Relaxed structures: Ti3N4

In Ti3N4, every N atom was replaced by P or As. Each began in the structure of Ti3N4, and the atoms and the lattice relaxed within its symmetry.

Ti3N4 (Pnma), relaxed in r2SCAN+SOC:
{"group": "Pnma", "cell": {"a": 9.335, "b": 2.999, "c": 9.97}, "sites": [["N", "4c", 0.0096, 0.25, 0.2253], ["N", "4c", 0.1043, 0.75, 0.5317], ["N", "4c", 0.1411, 0.75, 0.016], ["N", "4c", 0.2408, 0.75, 0.2848], ["Ti", "4c", 0.07, 0.25, 0.8742], ["Ti", "4c", 0.1083, 0.25, 0.4069], ["Ti", "4c", 0.2224, 0.25, 0.1434]]}

Ti3N4 (Pnma), relaxed in HSE12:
{"group": "Pnma", "cell": {"a": 9.264, "b": 2.983, "c": 9.915}, "sites": [["N", "4c", 0.0102, 0.25, 0.2248], ["N", "4c", 0.104, 0.75, 0.5314], ["N", "4c", 0.1411, 0.75, 0.0159], ["N", "4c", 0.2411, 0.75, 0.2844], ["Ti", "4c", 0.0693, 0.25, 0.874], ["Ti", "4c", 0.1083, 0.25, 0.4074], ["Ti", "4c", 0.2222, 0.25, 0.1435]]}

Ti3P4 (Pnma), unstable to distortion according to a learned potential, relaxed in PBEsol:
{"group": "Pnma", "cell": {"a": 10.979, "b": 3.469, "c": 11.513}, "sites": [["P", "4c", 0.0194, 0.75, 0.7546], ["P", "4c", 0.1036, 0.75, 0.5853], ["P", "4c", 0.1517, 0.75, 0.0183], ["P", "4c", 0.2346, 0.75, 0.3114], ["Ti", "4c", 0.0578, 0.25, 0.9026], ["Ti", "4c", 0.1267, 0.25, 0.4299], ["Ti", "4c", 0.1811, 0.25, 0.1619]]}

Ti3P4 (Pnma), unstable to distortion according to a learned potential, relaxed in r2SCAN+SOC:
{"group": "Pnma", "cell": {"a": 11.153, "b": 3.533, "c": 11.56}, "sites": [["P", "4c", 0.02, 0.75, 0.755], ["P", "4c", 0.1032, 0.75, 0.5863], ["P", "4c", 0.1481, 0.75, 0.0222], ["P", "4c", 0.2305, 0.75, 0.3142], ["Ti", "4c", 0.0618, 0.25, 0.9019], ["Ti", "4c", 0.1254, 0.25, 0.4316], ["Ti", "4c", 0.1804, 0.25, 0.1643]]}

Ti3P4 (Pnma), unstable to distortion according to a learned potential, relaxed in HSE06:
{"group": "Pnma", "cell": {"a": 11.099, "b": 3.503, "c": 11.456}, "sites": [["P", "4c", 0.0199, 0.75, 0.7549], ["P", "4c", 0.1045, 0.75, 0.5852], ["P", "4c", 0.1505, 0.75, 0.0197], ["P", "4c", 0.2341, 0.75, 0.3133], ["Ti", "4c", 0.0587, 0.25, 0.9021], ["Ti", "4c", 0.1254, 0.25, 0.43], ["Ti", "4c", 0.1797, 0.25, 0.1634]]}

Ti3P4 (Pnma), unstable to distortion according to a learned potential, relaxed in HSE12:
{"group": "Pnma", "cell": {"a": 11.099, "b": 3.499, "c": 11.419}, "sites": [["P", "4c", 0.0198, 0.75, 0.7548], ["P", "4c", 0.1047, 0.75, 0.585], ["P", "4c", 0.1506, 0.75, 0.0196], ["P", "4c", 0.2346, 0.75, 0.3133], ["Ti", "4c", 0.0583, 0.25, 0.902], ["Ti", "4c", 0.1254, 0.25, 0.4298], ["Ti", "4c", 0.1795, 0.25, 0.1635]]}

Ti3As4 (Pnma), relaxed in r2SCAN:
{"group": "Pnma", "cell": {"a": 11.713, "b": 3.654, "c": 12.063}, "sites": [["As", "4c", 0.0179, 0.75, 0.759], ["As", "4c", 0.1111, 0.75, 0.5745], ["As", "4c", 0.15, 0.75, 0.0211], ["As", "4c", 0.2332, 0.75, 0.3139], ["Ti", "4c", 0.0596, 0.25, 0.9025], ["Ti", "4c", 0.1148, 0.25, 0.4214], ["Ti", "4c", 0.1808, 0.25, 0.1644]]}

Ti3As4 (Pnma), relaxed in PBEsol:
{"group": "Pnma", "cell": {"a": 11.516, "b": 3.571, "c": 12.036}, "sites": [["As", "4c", 0.0174, 0.75, 0.7583], ["As", "4c", 0.1116, 0.75, 0.5756], ["As", "4c", 0.1573, 0.75, 0.0152], ["As", "4c", 0.239, 0.75, 0.3116], ["Ti", "4c", 0.0527, 0.25, 0.9046], ["Ti", "4c", 0.1173, 0.25, 0.4207], ["Ti", "4c", 0.1806, 0.25, 0.1625]]}

Ti3As4 (Pnma), relaxed in r2SCAN+SOC:
{"group": "Pnma", "cell": {"a": 11.719, "b": 3.652, "c": 12.069}, "sites": [["As", "4c", 0.0179, 0.75, 0.7589], ["As", "4c", 0.1112, 0.75, 0.5744], ["As", "4c", 0.1498, 0.75, 0.0212], ["As", "4c", 0.233, 0.75, 0.3139], ["Ti", "4c", 0.0598, 0.25, 0.9024], ["Ti", "4c", 0.1145, 0.25, 0.4214], ["Ti", "4c", 0.1807, 0.25, 0.1645]]}

Ti3As4 (Pnma), relaxed in HSE06:
{"group": "Pnma", "cell": {"a": 11.643, "b": 3.626, "c": 11.973}, "sites": [["As", "4c", 0.0165, 0.75, 0.7589], ["As", "4c", 0.1107, 0.75, 0.574], ["As", "4c", 0.1537, 0.75, 0.017], ["As", "4c", 0.2382, 0.75, 0.3119], ["Ti", "4c", 0.0549, 0.25, 0.9028], ["Ti", "4c", 0.1175, 0.25, 0.4206], ["Ti", "4c", 0.1812, 0.25, 0.1626]]}
